Computed properties of Ti4Fe2CN (P-3m1)

Ti4Fe2CN was built from Ti4Al2CN (P-3m1; itself made from Ti2AlN by substitution) by replacing Al by Fe.

How was it computed?
PBEsol: plane-wave DFT (VASP), gave the structure
SevenNet-0: machine-learned potential, relaxed for itself
r2SCAN: meta-GGA DFT (VASP), at the PBEsol geometry

Computing times, on virtual CPUs of a shared server
Method | k-points | One run
PBEsol (VASP) | 15×15×3 | 3.9 min on 4 CPUs
r2SCAN (VASP) | 15×15×3 | 8.1 min on 12 CPUs
SevenNet-0 | n/a | under 1 s on 1 CPU
One run is the wall time to compute the 8-atom cell from scratch, at fixed geometry with those k-points, plus any analysis of its bands, orbitals and charges, which differs between methods.

The density of states is a broadened average over interpolated bands, and can be 20% or more from the value at the Fermi level itself. The formation energy's elemental references include diamond-cubic C. The spins were started parallel, and another order may lie lower.

Where are the atoms?
data_Ti4Fe2CN
_symmetry_space_group_name_H-M 'P-3m1'
_symmetry_Int_Tables_number 164
_cell_length_a 2.924
_cell_length_b 2.924
_cell_length_c 12.434
_cell_angle_alpha 90
_cell_angle_beta 90
_cell_angle_gamma 120
loop_
_atom_site_label
_atom_site_fract_x
_atom_site_fract_y
_atom_site_fract_z
C1 0 0 0
N1 0 0 0.5
Fe1 0.6667 0.3333 0.2527
Ti1 0.3333 0.6667 0.0995
Ti2 0.3333 0.6667 0.4012

What does the calculation predict?
Property | PBEsol | SevenNet-0 | r2SCAN
Formation energy (eV/atom) | −0.712 | −0.697 | n/a
Spin moment per atom (μB) | 0.16 | n/a | 0.26
Volume per atom (Å³) | 11.51 | 12.02 | n/a
Bulk modulus (GPa) | n/a | 153 | n/a
Density of states at E_F (states/eV per atom) | 0.63 | n/a | 0.53

It has no band gap in PBEsol, and the states at the Fermi level are mainly Fe d and Ti d.

What is known of its stability?
At 0 K, SevenNet-0 finds no imaginary vibration in a supercell of 32 atoms.